Relaxed structures: Mo2SSe2Te

The amount of Cl in Mo2SSe2Te was varied, by putting it in place of one Se atom (site 1 of 2) in cells of 24 and 12 atoms. In each cell the atoms and the lattice relaxed.

Mo2SSe2Te (P3m1), relaxed in LDA (CP2K):
{"group": "P3m1", "cell": {"a": 3.289, "c": 12.831}, "sites": [["Mo", "1a", 0, 0, 0.2587], ["Mo", "1b", "1/3", "2/3", 0.7532], ["S", "1a", 0, 0, 0.869], ["Se", "1a", 0, 0, 0.6232], ["Se", "1b", "1/3", "2/3", 0.3858], ["Te", "1b", "1/3", "2/3", 0.1101]]}

Cl substituting for Se (site 1 of 2) in Mo2SSe2Te (P3m1), 12.5% Cl, relaxed in r2SCAN+rVV10 (VASP):
{"group": "P3m1", "cell": {"a": 6.677, "c": 13.103}, "sites": [["Cl", "1a", 0, 0, 0.6286], ["Mo", "1a", 0, 0, 0.2593], ["Mo", "1c", "2/3", "1/3", 0.752], ["Mo", "3d", 0.0001, 0.5001, 0.2594], ["Mo", "3d", 0.1697, 0.3393, 0.7515], ["S", "1a", 0, 0, 0.8627], ["S", "3d", 0.003, 0.5015, 0.8649], ["Se", "1c", "2/3", "1/3", 0.3838], ["Se", "3d", 0.1665, 0.3331, 0.384], ["Se", "3d", 0.5004, 0.0008, 0.625], ["Te", "1c", "2/3", "1/3", 0.1149], ["Te", "3d", 0.1667, 0.3334, 0.1148]]}

Cl substituting for Se (site 1 of 2) in Mo2SSe2Te (P3m1), 12.5% Cl, relaxed in rev-vdW-DF2 (VASP):
{"group": "P3m1", "cell": {"a": 6.656, "c": 13.004}, "sites": [["Cl", "1a", 0, 0, 0.6267], ["Mo", "1a", 0, 0, 0.2591], ["Mo", "1c", "2/3", "1/3", 0.7525], ["Mo", "3d", 0.0001, 0.5001, 0.2592], ["Mo", "3d", 0.1693, 0.3386, 0.752], ["S", "1a", 0, 0, 0.8655], ["S", "3d", 0.0031, 0.5015, 0.8673], ["Se", "1c", "2/3", "1/3", 0.386], ["Se", "3d", 0.1665, 0.3331, 0.3862], ["Se", "3d", 0.5005, 0.001, 0.6227], ["Te", "1c", "2/3", "1/3", 0.112], ["Te", "3d", 0.1667, 0.3334, 0.1119]]}

Cl substituting for Se (site 1 of 2) in Mo2SSe2Te (P3m1), 12.5% Cl, relaxed in LDA (CP2K):
{"group": "P3m1", "cell": {"a": 6.58, "c": 12.758}, "sites": [["Cl", "1a", 0, 0, 0.6255], ["Mo", "1a", 0, 0, 0.2598], ["Mo", "1c", "2/3", "1/3", 0.7525], ["Mo", "3d", 0.0001, 0.5, 0.2598], ["Mo", "3d", 0.1687, 0.3373, 0.752], ["S", "1a", 0, 0, 0.8669], ["S", "3d", 0.0031, 0.5016, 0.8682], ["Se", "1c", "2/3", "1/3", 0.3875], ["Se", "3d", 0.1666, 0.3331, 0.3876], ["Se", "3d", 0.5007, 0.0014, 0.6212], ["Te", "1c", "2/3", "1/3", 0.1103], ["Te", "3d", 0.1667, 0.3333, 0.1103]]}

Cl substituting for Se (site 1 of 2) in Mo2SSe2Te (P3m1), 25% Cl, spin-polarized, relaxed in r2SCAN+rVV10 (VASP):
12
Lattice="-1.6612 2.8773 0 -1.6612 -2.8773 0 0 0 26.3747" pbc="T T T"
Te 0 0 1.519
Mo -1.661 0.959 3.42
Se 0 0 5.058
Cl -1.661 0.959 8.204
Mo 0 0 9.949
S -1.661 0.959 11.397
Te 0 0 14.7
Mo -1.661 0.959 16.6
Se 0 0 18.239
Se -1.661 0.959 21.443
Mo 0 0 23.112
S -1.661 0.959 24.608

Cl substituting for Se (site 1 of 2) in Mo2SSe2Te (P3m1), 25% Cl, spin-polarized, relaxed in rev-vdW-DF2 (VASP):
12
Lattice="-1.6579 2.8715 0 -1.6579 -2.8715 0 0 0 26.1831" pbc="T T T"
Te 0 0 1.465
Mo -1.658 0.957 3.384
Se 0 0 5.039
Cl -1.658 0.957 8.142
Mo 0 0 9.889
S -1.658 0.957 11.352
Te 0 0 14.558
Mo -1.658 0.957 16.476
Se 0 0 18.133
Se -1.658 0.957 21.26
Mo 0 0 22.948
S -1.658 0.957 24.455

Cl substituting for Se (site 1 of 2) in Mo2SSe2Te (P3m1), 25% Cl, spin-polarized, relaxed in LDA (CP2K) (doubtful):
12
Lattice="-1.6372 2.8356 0 -1.6372 -2.8356 0 0 0 25.7022" pbc="T T T"
Te 0 0 1.426
Mo -1.637 0.945 3.34
Se 0 0 4.976
Cl -1.637 0.945 7.963
Mo 0 0 9.691
S -1.637 0.945 11.142
Te 0 0 14.259
Mo -1.637 0.945 16.172
Se 0 0 17.809
Se -1.637 0.945 20.866
Mo 0 0 22.538
S -1.637 0.945 24.03
